Relaxed structures: MgS2

Films of MgS2 were cut with (001) or (110) faces. Each has the bulk's composition, and bare surfaces. The in-plane lattice was held at the bulk's, and all atoms relaxed.

MgS2 (Pa-3), relaxed in HSE06 (VASP):
{"group": "Pa-3", "cell": {"a": 6.091}, "sites": [["Mg", "4a", 0, 0, 0], ["S", "8c", 0.0981, 0.5981, 0.9019]]}

The (001) surface of MgS2 (Pa-3), 12.1 Å film, relaxed in HSE06 (VASP):
24
Lattice="6.0912 0 0 0 6.0912 0 0 0 23.3003" pbc="T T F"
S 5.478 2.361 6.403
S 3.659 5.407 6.403
Mg 5.979 0.003 7.217
Mg 3.157 3.049 7.217
S 2.445 0.565 7.552
S 0.6 3.61 7.552
S 5.478 0.638 9.575
S 3.659 3.683 9.575
Mg 3.004 0.046 10.068
Mg 0.042 3.092 10.068
S 2.457 2.478 10.752
S 0.589 5.524 10.752
S 5.502 2.478 12.549
S 3.634 5.524 12.549
Mg 6.049 0.046 13.232
Mg 3.088 3.092 13.232
S 2.432 0.638 13.725
S 0.614 3.683 13.725
S 5.491 0.565 15.748
S 3.646 3.61 15.748
Mg 2.934 0.003 16.084
Mg 0.112 3.049 16.084
S 2.432 2.361 16.897
S 0.613 5.407 16.897

The (001) surface of MgS2 (Pa-3), 12.1 Å film, relaxed in PBEsol (VASP):
24
Lattice="6.063 0 0 0 6.063 0 0 0 23.3003" pbc="T T F"
S 5.453 2.341 6.412
S 3.642 5.373 6.412
Mg 3.144 3.025 7.235
Mg 5.95 6.056 7.235
S 2.423 0.564 7.577
S 0.609 3.595 7.577
S 5.443 0.648 9.579
S 3.651 3.679 9.579
Mg 2.986 0.052 10.076
Mg 0.045 3.083 10.076
S 2.44 2.465 10.77
S 0.591 5.496 10.77
S 5.472 2.465 12.53
S 3.623 5.496 12.53
Mg 6.018 0.052 13.225
Mg 3.077 3.083 13.225
S 2.412 0.648 13.721
S 0.62 3.679 13.721
S 5.454 0.564 15.724
S 3.64 3.595 15.724
Mg 0.113 3.025 16.066
Mg 2.919 6.056 16.066
S 2.421 2.341 16.888
S 0.61 5.373 16.888

The (001) surface of MgS2 (Pa-3), 12.1 Å film, relaxed in r2SCAN (VASP):
24
Lattice="6.0956 0 0 0 6.0956 0 0 0 23.3003" pbc="T T F"
S 5.476 2.357 6.399
S 3.667 5.405 6.399
Mg 5.987 0.002 7.212
Mg 3.156 3.05 7.212
S 2.443 0.57 7.551
S 0.605 3.618 7.551
S 5.479 0.642 9.567
S 3.665 3.69 9.567
Mg 3.007 0.047 10.069
Mg 0.041 3.094 10.069
S 2.454 2.477 10.754
S 0.593 5.525 10.754
S 5.502 2.477 12.547
S 3.641 5.525 12.547
Mg 6.055 0.047 13.231
Mg 3.088 3.094 13.231
S 2.431 0.642 13.733
S 0.617 3.69 13.733
S 5.491 0.57 15.75
S 3.652 3.618 15.75
Mg 2.94 0.002 16.088
Mg 0.108 3.05 16.088
S 2.429 2.357 16.902
S 0.619 5.405 16.902

The (110) surface of MgS2 (Pa-3), 8.6 Å film, relaxed in HSE06 (VASP):
24
Lattice="6.0912 0 0 0 8.6143 0 0 0 21.1358" pbc="T T F"
S 3.891 0.018 6.394
S 3.704 3.516 7.208
S 2.34 5.105 7.26
Mg 6.014 0.001 7.621
Mg 6.041 4.363 7.711
S 2.508 0.055 7.964
S 5.455 6.506 8.729
Mg 3.087 2.187 9.276
Mg 2.911 6.462 9.326
S 0.622 2.969 9.615
S 5.5 1.299 9.655
S 0.566 6.446 10.419
S 3.611 4.322 10.717
S 2.454 0.854 11.481
S 3.667 7.799 11.521
Mg 5.956 4.306 11.81
Mg 0.042 8.581 11.86
S 2.41 4.262 12.407
S 5.553 2.099 13.172
Mg 2.996 6.405 13.425
Mg 2.968 2.153 13.514
S 5.386 5.663 13.876
S 0.659 7.252 13.928
S 0.845 2.135 14.742

The (110) surface of MgS2 (Pa-3), 8.6 Å film, relaxed in PBEsol (VASP):
24
Lattice="6.063 0 0 0 8.5744 0 0 0 21.1358" pbc="T T F"
S 3.874 0.035 6.412
S 3.681 3.468 7.188
S 2.325 5.09 7.259
Mg 6 0.023 7.64
Mg 6.006 4.331 7.714
S 2.496 0.058 7.995
S 5.421 6.484 8.723
Mg 3.081 2.19 9.283
Mg 2.893 6.424 9.334
S 0.63 2.97 9.637
S 5.467 1.283 9.685
S 0.568 6.41 10.435
S 3.599 4.308 10.701
S 2.435 0.86 11.451
S 3.661 7.748 11.499
Mg 5.924 4.294 11.802
Mg 0.049 8.528 11.852
S 2.389 4.234 12.413
S 5.527 2.086 13.141
Mg 2.975 6.387 13.422
Mg 2.968 2.121 13.496
S 5.357 5.628 13.877
S 0.65 7.25 13.948
S 0.843 2.109 14.724

The (110) surface of MgS2 (Pa-3), 8.6 Å film, relaxed in r2SCAN (VASP):
24
Lattice="6.0956 0 0 0 8.6205 0 0 0 21.1358" pbc="T T F"
S 3.899 0.012 6.39
S 3.708 3.511 7.202
S 2.337 5.115 7.261
Mg 6.022 0.003 7.623
Mg 6.043 4.367 7.701
S 2.506 0.055 7.967
S 5.456 6.514 8.717
Mg 3.088 2.19 9.279
Mg 2.917 6.465 9.332
S 0.625 2.977 9.606
S 5.497 1.296 9.656
S 0.571 6.452 10.422
S 3.619 4.324 10.714
S 2.449 0.859 11.48
S 3.672 7.798 11.53
Mg 5.965 4.31 11.803
Mg 0.041 8.585 11.857
S 2.408 4.262 12.419
S 5.554 2.1 13.169
Mg 2.996 6.408 13.435
Mg 2.974 2.152 13.513
S 5.385 5.66 13.874
S 0.66 7.265 13.933
S 0.851 2.144 14.746
